Relaxed structures: Mo4P3As5

In Mo4P3As5, one As atom in 15 (site 3 of 5) was replaced by Ge or Se. All runs used one cell of 36 atoms, in which the atoms and the lattice relaxed.

Mo4P3As5 (Cm), relaxed in r2SCAN:
{"group": "Cm", "cell": {"a": 8.868, "b": 3.264, "c": 13.388, "beta": 95.56}, "sites": [["As", "2a", 0.1002, 0.5, 0.6916], ["As", "2a", 0.1297, 0.5, 0.9858], ["As", "2a", 0.37, 0, 0.0169], ["As", "2a", 0.4006, 0, 0.3054], ["As", "2a", 0.4016, 0.5, 0.7986], ["Mo", "2a", 0.1933, 0.5, 0.3572], ["Mo", "2a", 0.1974, 0, 0.8492], ["Mo", "2a", 0.3008, 0.5, 0.1539], ["Mo", "2a", 0.305, 0, 0.6391], ["P", "2a", 0.1041, 0, 0.2053], ["P", "2a", 0.1236, 0, 0.486], ["P", "2a", 0.3737, 0.5, 0.511]]}

Mo4P3As5 (Cm), relaxed in PBEsol:
{"group": "Cm", "cell": {"a": 8.831, "b": 3.22, "c": 13.311, "beta": 95.84}, "sites": [["As", "2a", 0.0988, 0.5, 0.6902], ["As", "2a", 0.1299, 0.5, 0.9854], ["As", "2a", 0.3701, 0, 0.0174], ["As", "2a", 0.4021, 0, 0.3066], ["As", "2a", 0.4038, 0.5, 0.7999], ["Mo", "2a", 0.1932, 0.5, 0.3566], ["Mo", "2a", 0.198, 0, 0.8487], ["Mo", "2a", 0.3002, 0.5, 0.1544], ["Mo", "2a", 0.3052, 0, 0.6395], ["P", "2a", 0.1014, 0, 0.2043], ["P", "2a", 0.1245, 0, 0.486], ["P", "2a", 0.3728, 0.5, 0.511]]}

Mo4P3As5 (Cm), relaxed in r2SCAN+rVV10:
{"group": "Cm", "cell": {"a": 8.851, "b": 3.253, "c": 13.355, "beta": 95.6}, "sites": [["As", "2a", 0.0999, 0.5, 0.6915], ["As", "2a", 0.1296, 0.5, 0.9859], ["As", "2a", 0.3702, 0, 0.0168], ["As", "2a", 0.4008, 0, 0.3056], ["As", "2a", 0.402, 0.5, 0.7989], ["Mo", "2a", 0.1933, 0.5, 0.3571], ["Mo", "2a", 0.1974, 0, 0.8492], ["Mo", "2a", 0.3009, 0.5, 0.1538], ["Mo", "2a", 0.3051, 0, 0.6393], ["P", "2a", 0.1035, 0, 0.2049], ["P", "2a", 0.1236, 0, 0.4861], ["P", "2a", 0.3737, 0.5, 0.511]]}

Mo4P3As5 (Cm), relaxed in HSE06:
{"group": "Cm", "cell": {"a": 8.815, "b": 3.219, "c": 13.308, "beta": 95.4}, "sites": [["As", "2a", 0.0998, 0.5, 0.6909], ["As", "2a", 0.1289, 0.5, 0.9865], ["As", "2a", 0.3701, 0, 0.0162], ["As", "2a", 0.4014, 0, 0.3063], ["As", "2a", 0.4015, 0.5, 0.7993], ["Mo", "2a", 0.1933, 0.5, 0.3574], ["Mo", "2a", 0.1964, 0, 0.8495], ["Mo", "2a", 0.3015, 0.5, 0.1533], ["Mo", "2a", 0.3055, 0, 0.6392], ["P", "2a", 0.1038, 0, 0.2043], ["P", "2a", 0.1238, 0, 0.4866], ["P", "2a", 0.3741, 0.5, 0.5105]]}

Ge substituting for As (site 3 of 5) in Mo4P3As5 (Cm), 1 in 15, relaxed in r2SCAN:
36
Lattice="4.4353 -4.8933 0.009 -4.4353 -4.8933 -0.009 1.4128 0 -13.3168" pbc="T T T"
As 0.259 -8.149 -13.121
Ge 0.228 -4.893 -13.126
As 0.259 -1.638 -13.121
Mo -0.564 -6.543 -11.281
Mo 3.888 -4.893 -11.304
Mo -0.564 -3.243 -11.281
As 1.993 -6.516 -10.644
As -2.433 -4.893 -10.641
As 1.993 -3.271 -10.644
As 0.083 -8.155 -9.213
As 0.078 -4.893 -9.23
As 0.083 -1.631 -9.213
Mo -1.814 -6.526 -8.509
Mo 2.625 -4.893 -8.516
Mo -1.814 -3.261 -8.509
P 1.841 -6.522 -6.808
P -2.589 -4.893 -6.815
P 1.841 -3.265 -6.808
P -0.414 -6.522 -6.47
P 4.019 -4.893 -6.461
P -0.414 -3.264 -6.47
Mo 3.231 -6.524 -4.75
Mo -1.201 -4.893 -4.759
Mo 3.231 -3.262 -4.75
As 1.316 -8.151 -4.071
As 1.318 -4.893 -4.065
As 1.316 -1.636 -4.071
P -0.631 -6.515 -2.722
P 3.807 -4.893 -2.715
P -0.631 -3.272 -2.722
Mo 1.993 -6.524 -2.051
Mo -2.478 -4.893 -2.091
Mo 1.993 -3.262 -2.051
As 1.213 -8.169 -0.229
As 1.157 -4.893 -0.242
As 1.213 -1.618 -0.229

Ge substituting for As (site 3 of 5) in Mo4P3As5 (Cm), 1 in 15, relaxed in PBEsol:
36
Lattice="4.4173 -4.8273 0.0005 -4.4173 -4.8273 -0.0005 1.4324 0 -13.233" pbc="T T T"
As 0.279 -8.039 -13.033
Ge 0.259 -4.827 -13.034
As 0.279 -1.616 -13.033
Mo -0.546 -6.455 -11.201
Mo 3.889 -4.827 -11.23
Mo -0.546 -3.2 -11.201
As 1.988 -6.427 -10.593
As -2.419 -4.827 -10.584
As 1.988 -3.228 -10.593
As 0.105 -4.827 -9.151
As 0.11 -8.045 -9.137
As 0.11 -1.61 -9.137
Mo -1.791 -6.438 -8.457
Mo 2.63 -4.827 -8.471
Mo -1.791 -3.216 -8.457
P 1.854 -6.434 -6.766
P -2.56 -4.827 -6.766
P 1.854 -3.221 -6.766
P -0.407 -6.434 -6.428
P 4.008 -4.827 -6.426
P -0.407 -3.22 -6.428
Mo 3.227 -6.436 -4.719
Mo -1.187 -4.827 -4.719
Mo 3.227 -3.218 -4.719
As 1.307 -8.041 -4.063
As 1.308 -4.827 -4.057
As 1.307 -1.613 -4.063
P -0.602 -6.427 -2.692
P 3.817 -4.827 -2.695
P -0.602 -3.228 -2.692
Mo -2.458 -4.827 -2.077
Mo 1.994 -6.438 -2.048
Mo 1.994 -3.217 -2.048
As 1.205 -8.059 -0.235
As 1.156 -4.827 -0.247
As 1.205 -1.596 -0.235

Ge substituting for As (site 3 of 5) in Mo4P3As5 (Cm), 1 in 15, relaxed in r2SCAN+rVV10:
36
Lattice="4.4266 -4.8768 0.0083 -4.4266 -4.8768 -0.0083 1.4119 0 -13.2833" pbc="T T T"
As 0.26 -8.121 -13.089
Ge 0.23 -4.877 -13.093
As 0.26 -1.632 -13.089
Mo -0.561 -6.521 -11.252
Mo 3.883 -4.877 -11.276
Mo -0.561 -3.233 -11.252
As 1.988 -6.494 -10.621
As -2.429 -4.877 -10.617
As 1.988 -3.26 -10.621
As 0.087 -8.128 -9.189
As 0.081 -4.877 -9.205
As 0.087 -1.626 -9.189
Mo -1.809 -6.504 -8.49
Mo 2.621 -4.877 -8.497
Mo -1.809 -3.249 -8.49
P 1.838 -6.5 -6.79
P -2.584 -4.877 -6.798
P 1.838 -3.254 -6.79
P -0.411 -6.501 -6.455
P -0.411 -3.253 -6.455
P 4.013 -4.877 -6.446
Mo 3.226 -6.502 -4.736
Mo -1.197 -4.877 -4.745
Mo 3.226 -3.251 -4.736
As 1.312 -8.124 -4.064
As 1.314 -4.877 -4.057
As 1.312 -1.63 -4.064
P -0.625 -6.493 -2.711
P 3.803 -4.877 -2.705
P -0.625 -3.261 -2.711
Mo -2.474 -4.877 -2.084
Mo 1.988 -6.503 -2.045
Mo 1.988 -3.251 -2.045
As 1.208 -8.141 -0.227
As 1.152 -4.877 -0.24
As 1.208 -1.612 -0.227

Ge substituting for As (site 3 of 5) in Mo4P3As5 (Cm), 1 in 15, relaxed in HSE06:
36
Lattice="4.4096 -4.8344 0.0108 -4.4096 -4.8344 -0.0108 1.3991 0 -13.2231" pbc="T T T"
As 0.255 -8.05 -13.036
Ge 0.231 -4.834 -13.039
As 0.255 -1.619 -13.036
Mo -0.561 -6.465 -11.204
Mo 3.869 -4.834 -11.227
Mo -0.561 -3.204 -11.204
As 1.975 -6.437 -10.579
As -2.425 -4.834 -10.575
As 1.975 -3.232 -10.579
As 0.073 -4.834 -9.155
As 0.08 -8.055 -9.138
As 0.08 -1.614 -9.138
Mo -1.813 -6.449 -8.45
Mo 2.601 -4.834 -8.459
Mo -1.813 -3.22 -8.45
P 1.827 -6.442 -6.753
P -2.578 -4.834 -6.763
P 1.827 -3.226 -6.753
P -0.414 -6.444 -6.431
P 3.993 -4.834 -6.42
P -0.414 -3.225 -6.431
Mo 3.215 -6.446 -4.715
Mo -1.19 -4.834 -4.725
Mo 3.215 -3.223 -4.715
As 1.305 -8.054 -4.056
As 1.305 -1.615 -4.056
As 1.308 -4.834 -4.047
P -0.624 -6.436 -2.692
P 3.785 -4.834 -2.685
P -0.624 -3.233 -2.692
Mo -2.473 -4.834 -2.073
Mo 1.973 -6.449 -2.031
Mo 1.973 -3.22 -2.031
As 1.199 -8.071 -0.221
As 1.155 -4.834 -0.236
As 1.199 -1.598 -0.221

Se substituting for As (site 3 of 5) in Mo4P3As5 (Cm), 1 in 15, relaxed in r2SCAN:
36
Lattice="4.4384 -4.9159 0.0277 -4.4384 -4.9159 -0.0277 1.3585 0 -13.2998" pbc="T T T"
As 0.174 -8.189 -13.115
Se 0.232 -4.916 -13.104
As 0.174 -1.643 -13.115
Mo -0.608 -6.545 -11.313
Mo 3.835 -4.916 -11.273
Mo -0.608 -3.287 -11.313
As -2.487 -4.916 -10.662
As 1.959 -6.561 -10.597
As 1.959 -3.27 -10.597
As 0.051 -8.195 -9.204
As 0.048 -4.916 -9.176
As 0.051 -1.637 -9.204
Mo -1.832 -6.564 -8.524
Mo 2.601 -4.916 -8.485
Mo -1.832 -3.268 -8.524
P 1.814 -6.557 -6.79
P -2.62 -4.916 -6.824
P 1.814 -3.275 -6.79
P -0.44 -6.557 -6.471
P -0.44 -3.275 -6.471
P 4.007 -4.916 -6.443
Mo -1.236 -4.916 -4.758
Mo 3.204 -6.556 -4.736
Mo 3.204 -3.276 -4.736
As 1.295 -8.2 -4.057
As 1.3 -4.916 -4.057
As 1.295 -1.632 -4.057
P -0.647 -6.563 -2.752
P -0.647 -3.269 -2.752
P 3.792 -4.916 -2.721
Mo 1.976 -6.563 -2.037
Mo -2.448 -4.916 -2.04
Mo 1.976 -3.269 -2.037
As 1.144 -8.18 -0.22
As 1.245 -4.916 -0.221
As 1.144 -1.651 -0.22

Se substituting for As (site 3 of 5) in Mo4P3As5 (Cm), 1 in 15, relaxed in PBEsol:
36
Lattice="4.4212 -4.8393 0.0137 -4.4212 -4.8393 -0.0137 1.3951 0 -13.2361" pbc="T T T"
As 0.213 -8.061 -13.041
Se 0.257 -4.839 -13.033
As 0.213 -1.617 -13.041
Mo -0.578 -6.439 -11.248
Mo 3.844 -4.839 -11.222
Mo -0.578 -3.239 -11.248
As 1.964 -6.46 -10.57
As -2.467 -4.839 -10.612
As 1.964 -3.218 -10.57
As 0.089 -8.067 -9.137
As 0.088 -4.839 -9.113
As 0.089 -1.611 -9.137
Mo -1.801 -6.458 -8.478
Mo 2.616 -4.839 -8.456
Mo -1.801 -3.221 -8.478
P 1.838 -6.454 -6.76
P -2.581 -4.839 -6.777
P 1.838 -3.224 -6.76
P -0.424 -6.454 -6.436
P 4.002 -4.839 -6.422
P -0.424 -3.224 -6.436
Mo 3.208 -6.453 -4.714
Mo -1.214 -4.839 -4.723
Mo 3.208 -3.226 -4.714
As 1.293 -8.072 -4.057
As 1.297 -4.839 -4.057
As 1.293 -1.606 -4.057
P -0.609 -6.46 -2.719
P 3.813 -4.839 -2.702
P -0.609 -3.218 -2.719
Mo 1.987 -6.458 -2.04
Mo -2.42 -4.839 -2.03
Mo 1.987 -3.22 -2.04
As 1.143 -8.054 -0.231
As 1.231 -4.839 -0.236
As 1.143 -1.625 -0.231

Se substituting for As (site 3 of 5) in Mo4P3As5 (Cm), 1 in 15, relaxed in r2SCAN+rVV10:
36
Lattice="4.4303 -4.8967 0.0257 -4.4303 -4.8967 -0.0257 1.362 0 -13.2733" pbc="T T T"
As 0.181 -8.157 -13.089
Se 0.239 -4.897 -13.079
As 0.181 -1.637 -13.089
Mo -0.602 -6.519 -11.29
Mo 3.832 -4.897 -11.252
Mo -0.602 -3.274 -11.29
As 1.957 -6.535 -10.58
As -2.481 -4.897 -10.64
As 1.957 -3.258 -10.58
As 0.057 -8.163 -9.185
As 0.054 -4.897 -9.158
As 0.057 -1.63 -9.185
Mo -1.826 -6.538 -8.508
Mo 2.599 -4.897 -8.471
Mo -1.826 -3.255 -8.508
P 1.813 -6.531 -6.777
P -2.613 -4.897 -6.808
P 1.813 -3.263 -6.777
P -0.435 -6.532 -6.458
P -0.435 -3.261 -6.458
P 4.004 -4.897 -6.432
Mo 3.201 -6.53 -4.726
Mo -1.23 -4.897 -4.746
Mo 3.201 -3.263 -4.726
As 1.293 -8.168 -4.051
As 1.297 -4.897 -4.051
As 1.293 -1.625 -4.051
P -0.639 -6.537 -2.742
P 3.792 -4.897 -2.712
P -0.639 -3.256 -2.742
Mo 1.972 -6.537 -2.033
Mo -2.443 -4.897 -2.034
Mo 1.972 -3.257 -2.033
As 1.141 -8.149 -0.219
As 1.239 -4.897 -0.221
As 1.141 -1.644 -0.219

Se substituting for As (site 3 of 5) in Mo4P3As5 (Cm), 1 in 15, relaxed in HSE06:
36
Lattice="4.4105 -4.8462 0.0407 -4.4105 -4.8462 -0.0407 1.3106 0 -13.2317" pbc="T T T"
As 0.141 -8.074 -13.066
Se 0.196 -4.846 -13.057
As 0.141 -1.618 -13.066
Mo -0.621 -6.445 -11.272
Mo -0.621 -3.247 -11.272
Mo 3.787 -4.846 -11.214
As -2.499 -4.846 -10.629
As 1.92 -6.469 -10.545
As 1.92 -3.223 -10.545
As 0.028 -8.082 -9.15
As 0.028 -1.611 -9.15
As 0.027 -4.846 -9.119
Mo -1.848 -6.469 -8.49
Mo -1.848 -3.223 -8.49
Mo 2.556 -4.846 -8.434
P -2.627 -4.846 -6.788
P 1.777 -6.465 -6.742
P 1.777 -3.228 -6.742
P -0.455 -6.465 -6.453
P -0.455 -3.228 -6.453
P 3.966 -4.846 -6.41
Mo 3.169 -6.463 -4.708
Mo -1.243 -4.846 -4.743
Mo 3.169 -3.229 -4.708
As 1.268 -8.082 -4.043
As 1.272 -4.846 -4.042
As 1.268 -1.611 -4.043
P -0.653 -6.473 -2.734
P 3.758 -4.846 -2.685
P -0.653 -3.219 -2.734
Mo 1.947 -6.467 -2.011
Mo -2.444 -4.846 -2.025
Mo 1.947 -3.225 -2.011
As 1.135 -8.066 -0.2
As 1.222 -4.846 -0.197
As 1.135 -1.626 -0.2
